Nb3Mo5N8 (Pmm2)

The starting structure is that of MoN (P6_3/mmc), with 3/8 of the Mo replaced by Nb in one ordered arrangement.

Method
PBE: plane-wave DFT (VASP), gave the structure
PET-OMat-S: machine-learned potential, relaxed for itself

Computing times, on virtual CPUs of a shared server
Method | k-points | One run
PBE (VASP) | 11×3×6 | 2.5 min on 4 CPUs
r2SCAN (VASP) | 11×3×6 | 3.1 min on 8 CPUs
PET-OMat-S | n/a | under 1 s on 1 CPU
One run is the wall time to compute the 16-atom cell from scratch, at fixed geometry with those k-points, plus any analysis of its bands, orbitals and charges, which differs between methods.

The density of states is a broadened average over interpolated bands, and can be 20% or more from the value at the Fermi level itself.

Structure
data_Nb3Mo5N8
_symmetry_space_group_name_H-M 'Pmm2'
_symmetry_Int_Tables_number 25
_cell_length_a 2.89
_cell_length_b 11.509
_cell_length_c 4.995
_cell_angle_alpha 90
_cell_angle_beta 90
_cell_angle_gamma 90
loop_
_atom_site_label
_atom_site_fract_x
_atom_site_fract_y
_atom_site_fract_z
N1 0 0.1182 0.6683
N2 0.5 0.3794 0.8352
N3 0.5 0.1188 0.166
N4 0 0.3785 0.3307
Nb1 0.5 0.5 0.4987
Nb2 0.5 0.2492 0.5013
Mo1 0 0 0.0012
Mo2 0 0.5 0.0003
Mo3 0 0.2501 0.9979
Mo4 0.5 0 0.5008

Stability
At 0 K, PET-OMat-S finds no imaginary vibration in a supercell of 64 atoms.

Properties
Method | Formation energy (eV/atom) | Volume per atom (Å³) | Bulk modulus (GPa) | Density of states within 0.4 eV of E_F (states/eV per atom)
PBE | −0.688 | 10.38 | n/a | 0.34
PET-OMat-S | −0.696 | 10.44 | 334 | n/a

It has no band gap in PBE, and the states at the Fermi level are mainly Mo d and Nb d.